Relaxed structures: Au2Pb

In Au2Pb, every Pb atom was replaced by Si, Ge or Bi. Each began in the structure of Au2Pb, and the atoms and the lattice relaxed within its symmetry.

Au2Pb (Fd-3m), relaxed in PBE (Quantum ESPRESSO):
{"group": "Fd-3m", "origin": 2, "cell": {"a": 8.107}, "sites": [["Au", "16c", 0, 0, 0], ["Pb", "8b", 0.125, 0.125, 0.625]]}

Au2Si (Fd-3m), unstable to distortion according to a learned potential, relaxed in PBE (Quantum ESPRESSO):
{"group": "Fd-3m", "origin": 2, "cell": {"a": 7.76}, "sites": [["Au", "16c", 0, 0, 0], ["Si", "8b", 0.125, 0.125, 0.625]]}

Au2Ge (Fd-3m), unstable to distortion according to a learned potential, relaxed in PBE (Quantum ESPRESSO):
{"group": "Fd-3m", "origin": 2, "cell": {"a": 7.841}, "sites": [["Au", "16c", 0, 0, 0], ["Ge", "8b", 0.125, 0.125, 0.625]]}

Au2Bi (Fd-3m), relaxed in PBE (Quantum ESPRESSO):
{"group": "Fd-3m", "origin": 2, "cell": {"a": 8.075}, "sites": [["Au", "16c", 0, 0, 0], ["Bi", "8b", 0.125, 0.125, 0.625]]}

Au2Ge (Fd-3m), held on the lattice of Au2Pb, relaxed in PBE (Quantum ESPRESSO):
{"group": "Fd-3m", "origin": 2, "cell": {"a": 8.104}, "sites": [["Au", "16c", 0, 0, 0], ["Ge", "8b", 0.125, 0.125, 0.625]]}
